AuGaNCl (R3m)

This crystal was derived from CuAlNCl (R3m; itself made from CdS by substitution) by replacing Al by In, then replacing In by Ga, then replacing Cu by Au.

The geometry is from PBE (VASP, 520 eV cutoff) under symmetry constraints. Values from the machine-learned potential PET-OMAD-S follow a separate relaxation.

Computing times, on virtual CPUs of a shared server
Method | k-points | One run
PBE (VASP) | 11×11×11 | 2.2 min on 1 CPU
LAK (VASP) | 11×11×11 | 10 min on 2 CPUs
PET-OMAD-S | n/a | under 1 s on 1 CPU
One run is the wall time to compute the 4-atom cell from scratch, at fixed geometry with those k-points, plus any analysis of its bands, orbitals and charges, which differs between methods.

A machine-learned potential finds that this structure, once disturbed, distorts and gains at least 275 meV per atom. The density of states is a broadened average over interpolated bands, and can be 20% or more from the value at the Fermi level itself. The Fermi velocity is from interpolated bands, which at times puts it 10 to 20% too low.

{"space_group": "R3m (No. 160, hexagonal axes)", "abc_angstrom": [3.828, 3.828, 20.94], "angles": [90, 90, 120], "sites": [["N", "3a", 0, 0, 0.3774], ["Ga", "3a", 0, 0, 0.4675], ["Cl", "3a", 0, 0, 0.8662], ["Au", "3a", 0, 0, 0.0389]]}

Property | Method and value
Formation energy (eV/atom) | PBE gives 0.412, PET-OMAD-S gives 0.427
Volume per atom (Å³) | PBE gives 22.14, PET-OMAD-S gives 19.92
Density of states at E_F (states/eV per atom) | PBE gives 0.76
Mean Fermi velocity (10⁵ m/s) | PBE gives 2.0

It has no band gap in PBE. Local-orbital LDA in the program SIESTA disagrees on the formation energy, giving 0.201 eV/atom.

At 0 K, PET-OMAD-S finds it unstable, with imaginary vibration at the zone centre (down to 79i cm⁻¹). In PBE it is unstable against its elements.